Relaxed structures: RbAu

The amount of Ba in RbAu was varied, by putting it in place of one Rb atom in cells of 54, 32 and 16 atoms. In each cell the atoms and the lattice relaxed.

Ba substituting for Rb in RbAu (Pm-3m), 3.7% Ba, relaxed in r2SCAN (our DFT code):
{"group": "Pm-3m", "cell": {"a": 12.281}, "sites": [["Au", "1b", 0.5, 0.5, 0.5], ["Au", "6f", 0.1659, 0.5, 0.5], ["Au", "8g", 0.1563, 0.1563, 0.1563], ["Au", "12j", 0.1685, 0.1685, 0.5], ["Ba", "1a", 0, 0, 0], ["Rb", "6e", 0, 0, 0.3412], ["Rb", "8g", 0.3333, 0.3333, 0.3333], ["Rb", "12i", 0, 0.3327, 0.3327]]}

Ba substituting for Rb in RbAu (Pm-3m), 3.7% Ba, relaxed in PBE (our DFT code):
{"group": "Pm-3m", "cell": {"a": 12.562}, "sites": [["Au", "1b", 0.5, 0.5, 0.5], ["Au", "6f", 0.1659, 0.5, 0.5], ["Au", "8g", 0.1541, 0.1541, 0.1541], ["Au", "12j", 0.1684, 0.1684, 0.5], ["Ba", "1a", 0, 0, 0], ["Rb", "6e", 0, 0, 0.3405], ["Rb", "8g", 0.3336, 0.3336, 0.3336], ["Rb", "12i", 0, 0.3326, 0.3326]]}

Ba substituting for Rb in RbAu (Pm-3m), 3.7% Ba, relaxed in r2SCAN+D4 (our DFT code):
{"group": "Pm-3m", "cell": {"a": 12.198}, "sites": [["Au", "1b", 0.5, 0.5, 0.5], ["Au", "6f", 0.166, 0.5, 0.5], ["Au", "8g", 0.1569, 0.1569, 0.1569], ["Au", "12j", 0.1685, 0.1685, 0.5], ["Ba", "1a", 0, 0, 0], ["Rb", "6e", 0, 0, 0.3413], ["Rb", "8g", 0.3333, 0.3333, 0.3333], ["Rb", "12i", 0, 0.3327, 0.3327]]}

Ba substituting for Rb in RbAu (Pm-3m), 3.7% Ba, relaxed in PBEsol (SIESTA):
{"group": "Pm-3m", "cell": {"a": 11.931}, "sites": [["Au", "1b", 0.5, 0.5, 0.5], ["Au", "6f", 0.1656, 0.5, 0.5], ["Au", "8g", 0.1566, 0.1566, 0.1566], ["Au", "12j", 0.1688, 0.1688, 0.5], ["Ba", "1a", 0, 0, 0], ["Rb", "6e", 0, 0, 0.3409], ["Rb", "8g", 0.3331, 0.3331, 0.3331], ["Rb", "12i", 0, 0.3325, 0.3325]]}

Ba substituting for Rb in RbAu (Pm-3m), 6.25% Ba, relaxed in r2SCAN (our DFT code):
{"group": "Fm-3m", "cell": {"a": 16.361}, "sites": [["Au", "32f", 0.1178, 0.1178, 0.1178], ["Au", "32f", 0.1258, 0.1258, 0.3742], ["Ba", "4a", 0, 0, 0], ["Rb", "4b", 0, 0, 0.5], ["Rb", "8c", 0.25, 0.25, 0.25], ["Rb", "24d", 0, 0.25, 0.25], ["Rb", "24e", 0, 0, 0.2551]]}

Ba substituting for Rb in RbAu (Pm-3m), 6.25% Ba, relaxed in PBE (our DFT code):
{"group": "Fm-3m", "cell": {"a": 16.719}, "sites": [["Au", "32f", 0.1163, 0.1163, 0.1163], ["Au", "32f", 0.1261, 0.1261, 0.3739], ["Ba", "4a", 0, 0, 0], ["Rb", "4b", 0, 0, 0.5], ["Rb", "8c", 0.25, 0.25, 0.25], ["Rb", "24d", 0, 0.25, 0.25], ["Rb", "24e", 0, 0, 0.2546]]}

Ba substituting for Rb in RbAu (Pm-3m), 6.25% Ba, relaxed in r2SCAN+D4 (our DFT code):
{"group": "Fm-3m", "cell": {"a": 16.249}, "sites": [["Au", "32f", 0.1183, 0.1183, 0.1183], ["Au", "32f", 0.1259, 0.1259, 0.3741], ["Ba", "4a", 0, 0, 0], ["Rb", "4b", 0, 0, 0.5], ["Rb", "8c", 0.25, 0.25, 0.25], ["Rb", "24d", 0, 0.25, 0.25], ["Rb", "24e", 0, 0, 0.2552]]}

Ba substituting for Rb in RbAu (Pm-3m), 6.25% Ba, relaxed in PBEsol (SIESTA):
{"group": "Fm-3m", "cell": {"a": 15.897}, "sites": [["Au", "32f", 0.1183, 0.1183, 0.1183], ["Au", "32f", 0.1251, 0.1251, 0.3749], ["Ba", "4a", 0, 0, 0], ["Rb", "4b", 0, 0, 0.5], ["Rb", "8c", 0.25, 0.25, 0.25], ["Rb", "24d", 0, 0.25, 0.25], ["Rb", "24e", 0, 0, 0.2547]]}

Ba substituting for Rb in RbAu (Pm-3m), 12.5% Ba, relaxed in r2SCAN (our DFT code):
{"group": "Pm-3m", "cell": {"a": 8.17}, "sites": [["Au", "8g", 0.2376, 0.2376, 0.2376], ["Ba", "1a", 0, 0, 0], ["Rb", "1b", 0.5, 0.5, 0.5], ["Rb", "3c", 0, 0.5, 0.5], ["Rb", "3d", 0, 0, 0.5]]}

Ba substituting for Rb in RbAu (Pm-3m), 12.5% Ba, relaxed in PBE (our DFT code):
{"group": "Pm-3m", "cell": {"a": 8.332}, "sites": [["Au", "8g", 0.2353, 0.2353, 0.2353], ["Ba", "1a", 0, 0, 0], ["Rb", "1b", 0.5, 0.5, 0.5], ["Rb", "3c", 0, 0.5, 0.5], ["Rb", "3d", 0, 0, 0.5]]}

Ba substituting for Rb in RbAu (Pm-3m), 12.5% Ba, relaxed in PBEsol (Quantum ESPRESSO):
{"group": "Pm-3m", "cell": {"a": 8.018}, "sites": [["Au", "8g", 0.2365, 0.2365, 0.2365], ["Ba", "1a", 0, 0, 0], ["Rb", "1b", 0.5, 0.5, 0.5], ["Rb", "3c", 0, 0.5, 0.5], ["Rb", "3d", 0, 0, 0.5]]}

Ba substituting for Rb in RbAu (Pm-3m), 12.5% Ba, relaxed in r2SCAN+D4 (our DFT code):
{"group": "Pm-3m", "cell": {"a": 8.115}, "sites": [["Au", "8g", 0.2385, 0.2385, 0.2385], ["Ba", "1a", 0, 0, 0], ["Rb", "1b", 0.5, 0.5, 0.5], ["Rb", "3c", 0, 0.5, 0.5], ["Rb", "3d", 0, 0, 0.5]]}
